Relaxed structures: GaAl3N4

One point defect at a time was put into GaAl3N4: N vacancy (site 1 of 4); H interstitial. The perfect cell has 32 atoms. Its lattice was held, and the atoms relaxed.

A neutral N vacancy (site 1 of 4) in GaAl3N4 (Pmc21), 32-atom cell, spin-polarized, relaxed in PBE (VASP):
31
Lattice="3.1498 0 5.0823 -3.1498 0 5.0823 0 -10.9068 0" pbc="T T T"
N 0.003 -6.304 0.643
N 0.001 -0.927 0.627
Al -1.575 -9.107 2.545
Al 1.575 -9.106 2.546
Al 0.003 -6.368 2.543
Al 0.006 -0.895 2.55
Ga -1.575 -3.625 2.57
N -1.575 -7.287 3.094
N 1.575 -7.287 3.101
N 0 -9.995 3.163
N 0.001 -4.583 3.188
N -1.575 -1.754 3.178
N 1.575 -1.761 3.168
Al -3.147 -10.021 5.084
Al -0.003 -10.021 5.084
Ga -1.575 -7.27 5.07
Ga 1.575 -7.279 5.076
Al 0.007 -4.52 5.079
Al 3.143 -4.52 5.079
Al -1.575 -1.823 5.091
Al 1.575 -1.816 5.079
N 1.575 -9.153 5.709
N -1.575 -9.145 5.709
N -0.003 -6.304 5.726
N 1.575 -3.613 5.669
N -0.001 -0.927 5.709
Ga -1.575 -3.633 7.487
Al -0.003 -6.368 7.625
Al -0.006 -0.895 7.632
N 0 -9.995 8.246
N -0.001 -4.583 8.271

A neutral H interstitial in GaAl3N4 (Pmc21), 32-atom cell, spin-polarized, relaxed in PBE (VASP):
33
Lattice="3.1498 0 5.0823 -3.1498 0 5.0823 0 -10.9068 0" pbc="T T T"
N -0.055 -6.366 0.64
N -0.066 -0.929 0.576
Al 1.519 -9.151 2.508
Al -0.024 -6.414 2.519
Al -0.067 -0.891 2.491
N -0.055 -10.017 3.124
N -1.594 -7.376 3.05
N 1.54 -7.334 3.064
N 0.005 -4.596 3.117
N -1.639 -1.755 3.116
N 1.49 -1.715 3.141
H -1.927 -5.379 3.746
Al -0.058 -10.046 5.039
Al 3.092 -10.042 5.032
Ga -1.637 -7.332 5.036
Ga 1.535 -7.31 5.039
Al -0.058 -4.529 5.031
Al -1.644 -1.801 5.029
Al 1.508 -1.804 5.036
Al 3.093 -4.56 5.149
N -1.645 -3.601 5.554
N 1.519 -3.631 5.59
N -1.632 -9.184 5.674
N 1.517 -9.179 5.657
N -0.058 -6.335 5.659
N -0.069 -0.934 5.662
Al -0.036 -6.506 7.535
Ga -1.578 -3.582 7.539
Al 1.532 -9.163 7.573
Ga 1.545 -3.593 7.558
Al -0.075 -0.912 7.576
N -0.049 -10.018 8.199
N 0.372 -4.898 8.425
